MoGeSi (P-62m)

This crystal was built from RuGeSi (P-62m; itself made from ZrRuSi by substitution) by replacing Ru by Mo.

How was it computed?
We optimised the atoms and lattice with plane-wave PBEsol in our DFT code, keeping the symmetry. For comparison we relaxed it with the hybrid HSE06 (our DFT code), the machine-learned potential PET-OMat-S and r2SCAN (VASP).

Computing times, on virtual CPUs of a shared AMD EPYC server
Method | k-points | One run
PBEsol (our DFT code) | 6×6×10 | 32 s on 1 CPU
r2SCAN (VASP) | 6×6×10 | not given
HSE06 (our DFT code) | 6×6×10 | 51 s on 8 CPUs
PET-OMat-S | n/a | under 1 s on 1 CPU
PBEsol+DMFT (w2dynamics) | 12×6×6 | not given
One run is the wall time to compute the 9-atom cell from scratch, at fixed geometry with those k-points, plus any analysis of its bands, orbitals and charges, which differs between methods. DMFT's k-points and times are for primitive cells, which can have fewer atoms, and one run covers its bands and all the iterations of its loop.

A machine-learned potential finds that this structure, once disturbed, distorts and gains at least 157 meV per atom. HSE06 tends to make a metal's bands too wide and its moments too large, so a GGA is often nearer to measurement. The density of states is a broadened average over interpolated bands, and can be 20% or more from the value at the Fermi level itself.

Where are the atoms?
The crystal is hexagonal (P-62m). Its primitive cell in extended XYZ format, in Å:
9
Lattice="6.8389 0 0 -3.4195 5.9227 0 0 0 3.3146" pbc="T T T"
Si 0 0 1.657
Si 3.419 1.974 0
Si 0 3.948 0
Ge 1.304 2.259 1.657
Ge 4.23 0 1.657
Ge -2.115 3.664 1.657
Mo -0.928 1.607 0
Mo 1.856 0 0
Mo 2.491 4.315 0

What does the calculation predict?
Property | PBEsol | HSE06 | PET-OMat-S | r2SCAN
Formation energy (eV/atom) | 0.053 | 0.187 | 0.107 | 0.210
Volume per atom (Å³) | 14.92 | 14.89 | 15.30 | 15.13
Density of states at E_F (states/eV per atom) | 0.64 | 0.46 | n/a | 0.58
Highest phonon at Γ (cm⁻¹) | 382 | 391 | 386 | n/a

It has no band gap in PBEsol, and the states at the Fermi level are mainly Mo d. It has none in HSE06 either. Dynamical mean-field theory (PBEsol+DMFT in w2dynamics; U = 3.2 eV and J = 0.53 eV on Mo d) describes the paramagnet at 600 K. Such results depend on U and J. The paramagnet is a Fermi liquid. It has a mass enhancement of 1.1 and no large unscreened d moment.

What is known of its stability?
At 0 K, PBEsol finds it unstable against strain. In PBEsol it is unstable against its elements.